Relaxed structures: InGa4Al3Sb8

In InGa4Al3Sb8, one Ga atom in 16 (site 4 of 4) was replaced by Cd or Pb. All runs used one cell of 64 atoms, in which the atoms and the lattice relaxed.

InGa4Al3Sb8 (R3m), relaxed in r2SCAN+rVV10:
{"group": "R3m", "cell": {"a": 4.369, "c": 85.589}, "sites": [["Al", "3a", 0, 0, 0.0013], ["Al", "3a", 0, 0, 0.3761], ["Al", "3a", 0, 0, 0.7508], ["Ga", "3a", 0, 0, 0.1254], ["Ga", "3a", 0, 0, 0.2481], ["Ga", "3a", 0, 0, 0.4996], ["Ga", "3a", 0, 0, 0.8739], ["In", "3a", 0, 0, 0.6249], ["Sb", "3a", 0, 0, 0.0325], ["Sb", "3a", 0, 0, 0.1563], ["Sb", "3a", 0, 0, 0.2789], ["Sb", "3a", 0, 0, 0.4073], ["Sb", "3a", 0, 0, 0.5305], ["Sb", "3a", 0, 0, 0.6578], ["Sb", "3a", 0, 0, 0.782], ["Sb", "3a", 0, 0, 0.9048]]}

Cd substituting for Ga (site 4 of 4) in InGa4Al3Sb8 (R3m), 1 in 16, relaxed in r2SCAN:
{"group": "R3m", "cell": {"a": 8.774, "c": 86.349}, "sites": [["Al", "3a", 0, 0, 0.2492], ["Al", "3a", 0, 0, 0.6245], ["Al", "3a", 0, 0, 0.9984], ["Al", "9b", 0.0006, 0.5003, 0.9986], ["Al", "9b", 0.0041, 0.5021, 0.2495], ["Al", "9b", 0.1668, 0.3335, 0.9571], ["Cd", "3a", 0, 0, 0.8745], ["Ga", "3a", 0, 0, 0.1255], ["Ga", "3a", 0, 0, 0.5007], ["Ga", "3a", 0, 0, 0.7519], ["Ga", "9b", 0.0001, 0.5, 0.1262], ["Ga", "9b", 0.1667, 0.3334, 0.8335], ["Ga", "9b", 0.167, 0.334, 0.0851], ["Ga", "9b", 0.1683, 0.3366, "5/24"], ["In", "3a", 0, 0, 0.3747], ["In", "9b", 0.0002, 0.5001, 0.3747], ["Sb", "3a", 0, 0, 0.0948], ["Sb", "3a", 0, 0, 0.2181], ["Sb", "3a", 0, 0, 0.3421], ["Sb", "3a", 0, 0, 0.4697], ["Sb", "3a", 0, 0, 0.5938], ["Sb", "3a", 0, 0, 0.7211], ["Sb", "3a", 0, 0, 0.8425], ["Sb", "3a", 0, 0, 0.9674], ["Sb", "9b", 0.0002, 0.5001, 0.5928], ["Sb", "9b", 0.0004, 0.5002, 0.0953], ["Sb", "9b", 0.0007, 0.5003, 0.844], ["Sb", "9b", 0.0012, 0.5006, 0.9677], ["Sb", "9b", 0.0081, 0.504, 0.2188], ["Sb", "9b", 0.1667, 0.3334, 0.6754], ["Sb", "9b", 0.1668, 0.3336, 0.0544], ["Sb", "9b", 0.1681, 0.3361, 0.8026]]}

Cd substituting for Ga (site 4 of 4) in InGa4Al3Sb8 (R3m), 1 in 16, relaxed in PBEsol:
{"group": "R3m", "cell": {"a": 8.741, "c": 85.971}, "sites": [["Al", "3a", 0, 0, 0.0016], ["Al", "3a", 0, 0, 0.3755], ["Al", "3a", 0, 0, 0.7509], ["Al", "9b", 0.0002, 0.5001, 0.3763], ["Al", "9b", 0.167, 0.334, 0.3348], ["Al", "9b", 0.1688, 0.3376, 0.0839], ["Cd", "3a", 0, 0, 0.1255], ["Ga", "3a", 0, 0, 0.2481], ["Ga", "3a", 0, 0, 0.4993], ["Ga", "3a", 0, 0, 0.8745], ["Ga", "9b", 0.0001, 0.5001, 0.4998], ["Ga", "9b", 0.0008, 0.5004, 0.2482], ["Ga", "9b", 0.0034, 0.5017, 0.125], ["Ga", "9b", 0.1667, 0.3334, 0.2071], ["In", "3a", 0, 0, 0.6253], ["In", "9b", 0.1668, 0.3335, 0.9586], ["Sb", "3a", 0, 0, 0.0326], ["Sb", "3a", 0, 0, 0.1574], ["Sb", "3a", 0, 0, 0.2788], ["Sb", "3a", 0, 0, 0.4062], ["Sb", "3a", 0, 0, 0.5303], ["Sb", "3a", 0, 0, 0.6578], ["Sb", "3a", 0, 0, 0.782], ["Sb", "3a", 0, 0, 0.9052], ["Sb", "9b", 0.0001, 0.5, 0.6579], ["Sb", "9b", 0.0002, 0.5001, 0.279], ["Sb", "9b", 0.0028, 0.5014, 0.5307], ["Sb", "9b", 0.1668, 0.3336, 0.7406], ["Sb", "9b", 0.1668, 0.3337, 0.238], ["Sb", "9b", 0.167, 0.3341, 0.4894], ["Sb", "9b", 0.1674, 0.3348, 0.3657], ["Sb", "9b", 0.1702, 0.3403, 0.1147]]}

Cd substituting for Ga (site 4 of 4) in InGa4Al3Sb8 (R3m), 1 in 16, relaxed in r2SCAN+rVV10:
{"group": "R3m", "cell": {"a": 8.736, "c": 85.995}, "sites": [["Al", "3a", 0, 0, 0.0015], ["Al", "3a", 0, 0, 0.3754], ["Al", "3a", 0, 0, 0.7509], ["Al", "9b", 0.0002, 0.5001, 0.3762], ["Al", "9b", 0.167, 0.334, 0.3347], ["Al", "9b", 0.1688, 0.3376, 0.0839], ["Cd", "3a", 0, 0, 0.1256], ["Ga", "3a", 0, 0, 0.248], ["Ga", "3a", 0, 0, 0.4994], ["Ga", "3a", 0, 0, 0.8745], ["Ga", "9b", 0.0003, 0.5001, 0.4999], ["Ga", "9b", 0.0008, 0.5004, 0.2482], ["Ga", "9b", 0.003, 0.5015, 0.1251], ["Ga", "9b", 0.1667, 0.3334, 0.2071], ["In", "3a", 0, 0, 0.6252], ["In", "9b", 0.1668, 0.3335, 0.9586], ["Sb", "3a", 0, 0, 0.0325], ["Sb", "3a", 0, 0, 0.1575], ["Sb", "3a", 0, 0, 0.2788], ["Sb", "3a", 0, 0, 0.4061], ["Sb", "3a", 0, 0, 0.5303], ["Sb", "3a", 0, 0, 0.6578], ["Sb", "3a", 0, 0, 0.782], ["Sb", "3a", 0, 0, 0.9052], ["Sb", "9b", 0.0001, 0.5, 0.6579], ["Sb", "9b", 0.0003, 0.5001, 0.2789], ["Sb", "9b", 0.0029, 0.5014, 0.5308], ["Sb", "9b", 0.1668, 0.3335, 0.7406], ["Sb", "9b", 0.1669, 0.3337, 0.238], ["Sb", "9b", 0.167, 0.334, 0.4894], ["Sb", "9b", 0.1674, 0.3347, 0.3656], ["Sb", "9b", 0.1707, 0.3415, 0.1147]]}

Cd substituting for Ga (site 4 of 4) in InGa4Al3Sb8 (R3m), 1 in 16, relaxed in HSE06:
{"group": "R3m", "cell": {"a": 8.769, "c": 86.413}, "sites": [["Al", "3a", 0, 0, 0.2493], ["Al", "3a", 0, 0, 0.6247], ["Al", "3a", 0, 0, 0.9985], ["Al", "9b", 0.0006, 0.5003, 0.9987], ["Al", "9b", 0.0041, 0.5021, 0.2497], ["Al", "9b", 0.1668, 0.3335, 0.9573], ["Cd", "3a", 0, 0, 0.8745], ["Ga", "3a", 0, 0, 0.1253], ["Ga", "3a", 0, 0, 0.5005], ["Ga", "3a", 0, 0, 0.7517], ["Ga", "9b", 0, 0.5, 0.4999], ["Ga", "9b", 0.0001, 0.5001, 0.126], ["Ga", "9b", 0.167, 0.334, 0.0849], ["Ga", "9b", 0.1679, 0.3358, 0.2082], ["In", "3a", 0, 0, 0.3748], ["In", "9b", 0.0002, 0.5001, 0.3747], ["Sb", "3a", 0, 0, 0.0946], ["Sb", "3a", 0, 0, 0.2183], ["Sb", "3a", 0, 0, 0.3422], ["Sb", "3a", 0, 0, 0.4695], ["Sb", "3a", 0, 0, 0.594], ["Sb", "3a", 0, 0, 0.7209], ["Sb", "3a", 0, 0, 0.8426], ["Sb", "3a", 0, 0, 0.9676], ["Sb", "9b", 0.0001, 0.5, 0.593], ["Sb", "9b", 0.0003, 0.5002, 0.0951], ["Sb", "9b", 0.0007, 0.5003, 0.8439], ["Sb", "9b", 0.0013, 0.5006, 0.9678], ["Sb", "9b", 0.0091, 0.5046, 0.219], ["Sb", "9b", 0.1667, 0.3334, 0.6754], ["Sb", "9b", 0.1668, 0.3335, 0.0542], ["Sb", "9b", 0.168, 0.336, 0.8024]]}

Pb substituting for Ga (site 4 of 4) in InGa4Al3Sb8 (R3m), 1 in 16, relaxed in r2SCAN:
{"group": "R3m", "cell": {"a": 8.825, "c": 86.114}, "sites": [["Al", "3a", 0, 0, 0.2494], ["Al", "3a", 0, 0, 0.625], ["Al", "3a", 0, 0, 0.9989], ["Al", "9b", 0.0008, 0.5004, 0.999], ["Al", "9b", 0.0036, 0.5018, 0.25], ["Al", "9b", 0.1668, 0.3335, 0.9575], ["Ga", "3a", 0, 0, 0.1254], ["Ga", "3a", 0, 0, 0.5001], ["Ga", "3a", 0, 0, 0.7519], ["Ga", "9b", 0.0003, 0.5002, 0.126], ["Ga", "9b", 0.0034, 0.5017, 0.8742], ["Ga", "9b", 0.1669, 0.3339, 0.0851], ["Ga", "9b", 0.1693, 0.3386, 0.833], ["In", "3a", 0, 0, 0.3753], ["In", "9b", 0.0001, 0.5, 0.3752], ["Pb", "3a", 0, 0, 0.8747], ["Sb", "3a", 0, 0, 0.0946], ["Sb", "3a", 0, 0, 0.2181], ["Sb", "3a", 0, 0, 0.3424], ["Sb", "3a", 0, 0, 0.4692], ["Sb", "3a", 0, 0, 0.5941], ["Sb", "3a", 0, 0, 0.721], ["Sb", "3a", 0, 0, 0.8409], ["Sb", "3a", 0, 0, 0.9676], ["Sb", "9b", 0.0002, 0.5001, 0.095], ["Sb", "9b", 0.0015, 0.5007, 0.9679], ["Sb", "9b", 0.0265, 0.5133, 0.2191], ["Sb", "9b", 0.1667, 0.3334, 0.0543], ["Sb", "9b", 0.1667, 0.3334, 0.6756], ["Sb", "9b", 0.1669, 0.3338, 0.9263], ["Sb", "9b", 0.167, 0.3339, 0.1767], ["Sb", "9b", 0.1677, 0.3354, 0.8021]]}

Pb substituting for Ga (site 4 of 4) in InGa4Al3Sb8 (R3m), 1 in 16, relaxed in PBEsol:
{"group": "R3m", "cell": {"a": 8.798, "c": 85.663}, "sites": [["Al", "3a", 0, 0, 0.2493], ["Al", "3a", 0, 0, 0.6251], ["Al", "3a", 0, 0, 0.9989], ["Al", "9b", 0.0009, 0.5004, 0.9991], ["Al", "9b", 0.0035, 0.5018, 0.25], ["Al", "9b", 0.1667, 0.3334, 0.9576], ["Ga", "3a", 0, 0, 0.1255], ["Ga", "3a", 0, 0, 0.5], ["Ga", "3a", 0, 0, 0.752], ["Ga", "9b", 0.0002, 0.5001, 0.126], ["Ga", "9b", 0.0045, 0.5022, 0.8741], ["Ga", "9b", 0.1669, 0.3338, 0.0852], ["Ga", "9b", 0.1692, 0.3384, 0.833], ["In", "3a", 0, 0, 0.3753], ["In", "9b", 0.0001, 0.5, 0.3752], ["Pb", "3a", 0, 0, 0.8749], ["Sb", "3a", 0, 0, 0.0946], ["Sb", "3a", 0, 0, 0.2181], ["Sb", "3a", 0, 0, 0.3425], ["Sb", "3a", 0, 0, 0.4691], ["Sb", "3a", 0, 0, 0.5941], ["Sb", "3a", 0, 0, 0.7211], ["Sb", "3a", 0, 0, 0.841], ["Sb", "3a", 0, 0, 0.9676], ["Sb", "9b", 0.0001, 0.5, 0.095], ["Sb", "9b", 0.0001, 0.5001, 0.721], ["Sb", "9b", 0.0017, 0.5009, 0.9679], ["Sb", "9b", 0.0275, 0.5137, 0.219], ["Sb", "9b", 0.1667, 0.3334, 0.6756], ["Sb", "9b", 0.1669, 0.3338, 0.9262], ["Sb", "9b", 0.1671, 0.3341, 0.1766], ["Sb", "9b", 0.1675, 0.3349, 0.8021]]}

Pb substituting for Ga (site 4 of 4) in InGa4Al3Sb8 (R3m), 1 in 16, relaxed in r2SCAN+rVV10:
{"group": "R3m", "cell": {"a": 8.787, "c": 85.726}, "sites": [["Al", "3a", 0, 0, 0.2493], ["Al", "3a", 0, 0, 0.6251], ["Al", "3a", 0, 0, 0.9989], ["Al", "9b", 0.0009, 0.5004, 0.9991], ["Al", "9b", 0.0039, 0.5019, 0.25], ["Al", "9b", 0.1668, 0.3335, 0.9575], ["Ga", "3a", 0, 0, 0.1253], ["Ga", "3a", 0, 0, 0.5001], ["Ga", "3a", 0, 0, 0.752], ["Ga", "9b", 0.0002, 0.5001, 0.126], ["Ga", "9b", 0.0035, 0.5018, 0.8741], ["Ga", "9b", 0.167, 0.3339, 0.0852], ["Ga", "9b", 0.1692, 0.3385, 0.8329], ["In", "3a", 0, 0, 0.3753], ["In", "9b", 0.0001, 0.5, 0.3752], ["Pb", "3a", 0, 0, 0.8747], ["Sb", "3a", 0, 0, 0.0946], ["Sb", "3a", 0, 0, 0.2181], ["Sb", "3a", 0, 0, 0.3425], ["Sb", "3a", 0, 0, 0.4692], ["Sb", "3a", 0, 0, 0.5942], ["Sb", "3a", 0, 0, 0.7211], ["Sb", "3a", 0, 0, 0.8408], ["Sb", "3a", 0, 0, 0.9676], ["Sb", "9b", 0.0002, 0.5001, 0.095], ["Sb", "9b", 0.0017, 0.5008, 0.9679], ["Sb", "9b", 0.027, 0.5135, 0.219], ["Sb", "9b", 0.1667, 0.3334, 0.0544], ["Sb", "9b", 0.1667, 0.3334, 0.6756], ["Sb", "9b", 0.1669, 0.3337, 0.9262], ["Sb", "9b", 0.1669, 0.3339, 0.1766], ["Sb", "9b", 0.1677, 0.3355, 0.8021]]}

Pb substituting for Ga (site 4 of 4) in InGa4Al3Sb8 (R3m), 1 in 16, relaxed in HSE06:
{"group": "R3m", "cell": {"a": 8.808, "c": 86.289}, "sites": [["Al", "3a", 0, 0, 0.0012], ["Al", "3a", 0, 0, 0.3748], ["Al", "3a", 0, 0, 0.7505], ["Al", "9b", 0.0003, 0.5001, 0.3758], ["Al", "9b", 0.1672, 0.3343, 0.3344], ["Al", "9b", 0.169, 0.3381, 0.0832], ["Ga", "3a", 0, 0, 0.2483], ["Ga", "3a", 0, 0, 0.4999], ["Ga", "3a", 0, 0, 0.8748], ["Ga", "9b", 0.0005, 0.5002, 0.2485], ["Ga", "9b", 0.0039, 0.502, 0.5004], ["Ga", "9b", 0.1667, 0.3335, 0.2075], ["Ga", "9b", 0.168, 0.3361, 0.459], ["In", "3a", 0, 0, 0.6249], ["In", "9b", 0.1667, 0.3334, 0.9583], ["Pb", "3a", 0, 0, 0.1248], ["Sb", "3a", 0, 0, 0.0324], ["Sb", "3a", 0, 0, 0.1587], ["Sb", "3a", 0, 0, 0.2792], ["Sb", "3a", 0, 0, 0.4056], ["Sb", "3a", 0, 0, 0.5308], ["Sb", "3a", 0, 0, 0.6576], ["Sb", "3a", 0, 0, 0.7817], ["Sb", "3a", 0, 0, 0.9055], ["Sb", "9b", 0.0001, 0.5, 0.2792], ["Sb", "9b", 0.0001, 0.5001, 0.6578], ["Sb", "9b", 0.0002, 0.5001, 0.1565], ["Sb", "9b", 0.0003, 0.5001, 0.4069], ["Sb", "9b", 0.0021, 0.5011, 0.5312], ["Sb", "9b", 0.1668, 0.3336, 0.2384], ["Sb", "9b", 0.1675, 0.3351, 0.3654], ["Sb", "9b", 0.1807, 0.3614, 0.114]]}
